Relaxed structures: Sc3InAlN5

In Sc3InAlN5, one N atom in 15 (next to 1 In and 5 Sc) was replaced by C or O. All runs used one cell of 30 atoms, in which the atoms and the lattice relaxed.

Sc3InAlN5 (Cm), relaxed in r2SCAN:
{"group": "Cm", "cell": {"a": 10.471, "b": 3.149, "c": 7.684, "beta": 119.38}, "sites": [["Al", "2a", 0.2977, 0.5, 0.1968], ["In", "2a", 0.0995, 0.5, 0.3994], ["N", "2a", 0.1041, 0.5, 0.9082], ["N", "2a", 0.211, 0, 0.2873], ["N", "2a", 0.3039, 0.5, 0.7072], ["N", "2a", 0.3916, 0, 0.1026], ["N", "2a", 0.4898, 0.5, 0.4922], ["Sc", "2a", 0.002, 0, 0.0049], ["Sc", "2a", 0.2014, 0, 0.8065], ["Sc", "2a", 0.3989, 0, 0.5948]]}

C substituting for N (next to 1 In and 5 Sc) in Sc3InAlN5 (Cm), 1 in 15, spin-polarized, relaxed in r2SCAN:
30
Lattice="-5.2485 4.7439 -0.001 5.2485 4.7439 0.001 3.8157 0 -6.7089" pbc="T T T"
N 2.376 1.581 -6.097
N 2.365 4.748 -6.09
N 2.365 7.903 -6.09
Sc 0.975 3.182 -5.425
Sc 6.224 4.725 -5.424
Sc 0.97 6.325 -5.41
N 4.762 3.152 -4.742
N -0.486 4.755 -4.743
C 4.764 6.325 -4.729
Sc 3.333 1.581 -4
Sc 3.326 4.733 -3.97
Sc 3.326 7.917 -3.97
N 2.006 3.167 -3.293
N -3.243 4.74 -3.294
N 1.985 6.325 -3.29
In 0.468 1.581 -2.705
In 0.479 4.739 -2.683
In 0.479 7.912 -2.683
N -1.136 3.188 -1.898
N 4.112 4.718 -1.897
N -1.123 6.325 -1.935
Al 2.877 3.159 -1.335
Al -2.371 4.748 -1.336
Al 2.877 6.325 -1.313
N 1.518 1.581 -0.703
N 1.52 4.74 -0.692
N 1.52 7.911 -0.692
Sc -0.003 6.325 -0.056
Sc 0.001 3.165 -0.039
Sc 5.249 4.742 -0.038

C substituting for N (next to 1 In and 5 Sc) in Sc3InAlN5 (Cm), 1 in 15, spin-polarized, relaxed in PBEsol:
30
Lattice="-5.2286 4.7231 -0.0081 5.2286 4.7231 0.0081 3.7923 0 -6.6629" pbc="T T T"
N 2.365 1.574 -6.046
N 2.35 4.726 -6.047
N 2.35 7.869 -6.047
Sc 0.968 3.165 -5.377
Sc 6.197 4.707 -5.368
Sc 0.962 6.298 -5.369
N 4.735 3.139 -4.716
N -0.494 4.733 -4.724
C 4.737 6.298 -4.708
Sc 3.316 1.574 -3.975
Sc 3.31 4.716 -3.952
Sc 3.31 7.879 -3.952
N 1.998 3.153 -3.279
N -3.231 4.719 -3.287
N 1.972 6.298 -3.281
In 0.458 1.574 -2.698
In 0.469 4.719 -2.668
In 0.469 7.876 -2.668
N -1.141 3.168 -1.888
N 4.088 4.704 -1.88
N -1.128 6.298 -1.92
Al 2.861 3.144 -1.314
Al -2.368 4.728 -1.322
Al 2.865 6.298 -1.296
N 1.508 1.574 -0.69
N 1.513 4.719 -0.678
N 1.513 7.876 -0.678
Sc 0.006 3.15 -0.038
Sc 5.234 4.722 -0.03
Sc 0.004 6.298 -0.049

O substituting for N (next to 1 In and 5 Sc) in Sc3InAlN5 (Cm), 1 in 15, relaxed in r2SCAN:
30
Lattice="-5.2285 4.7093 -0.0191 5.2285 4.7093 0.0191 3.7784 0 -6.701" pbc="T T T"
N 2.34 1.57 -6.09
N 2.353 4.708 -6.088
N 2.353 7.85 -6.088
Sc 0.961 3.157 -5.429
Sc 6.19 4.692 -5.41
Sc 0.944 6.279 -5.392
N 4.709 3.154 -4.724
N -0.52 4.695 -4.743
O 4.7 6.279 -4.749
Sc 3.309 1.57 -4.012
Sc 3.287 4.68 -3.98
Sc 3.287 7.878 -3.98
N 1.933 3.132 -3.314
N -3.295 4.717 -3.333
N 1.964 6.279 -3.303
In 0.463 4.71 -2.679
In 0.463 7.848 -2.679
In 0.495 1.57 -2.603
N -1.103 3.121 -1.959
N 4.125 4.728 -1.94
N -1.12 6.279 -1.932
Al 2.854 3.134 -1.29
Al -2.374 4.715 -1.309
Al 2.854 6.279 -1.314
N 1.561 1.57 -0.676
N 1.543 4.713 -0.69
N 1.543 7.845 -0.69
Sc -0.033 6.279 -0.063
Sc -0.002 3.141 -0.011
Sc 5.227 4.708 0.008

O substituting for N (next to 1 In and 5 Sc) in Sc3InAlN5 (Cm), 1 in 15, relaxed in PBEsol:
30
Lattice="-5.204 4.6898 -0.0227 5.204 4.6898 0.0227 3.7559 0 -6.6678" pbc="T T T"
N 2.329 1.563 -6.052
N 2.342 4.688 -6.05
N 2.342 7.818 -6.05
Sc 0.954 3.142 -5.397
Sc 6.158 4.675 -5.374
Sc 0.937 6.253 -5.361
N 4.681 3.139 -4.708
N -0.523 4.677 -4.731
O 4.672 6.253 -4.734
Sc 3.291 1.563 -3.999
Sc 3.27 4.662 -3.97
Sc 3.27 7.844 -3.97
N 1.925 3.119 -3.306
N -3.279 4.697 -3.329
N 1.956 6.253 -3.295
In 0.455 4.691 -2.669
In 0.455 7.815 -2.669
In 0.49 1.563 -2.588
N -1.105 3.108 -1.949
N 4.099 4.708 -1.927
N -1.122 6.253 -1.923
Al 2.841 3.125 -1.28
Al -2.363 4.692 -1.303
Al 2.839 6.253 -1.302
N 1.549 1.563 -0.662
N 1.531 4.695 -0.677
N 1.531 7.812 -0.677
Sc -0.029 6.253 -0.064
Sc 0.003 3.128 -0.011
Sc 5.207 4.689 0.012
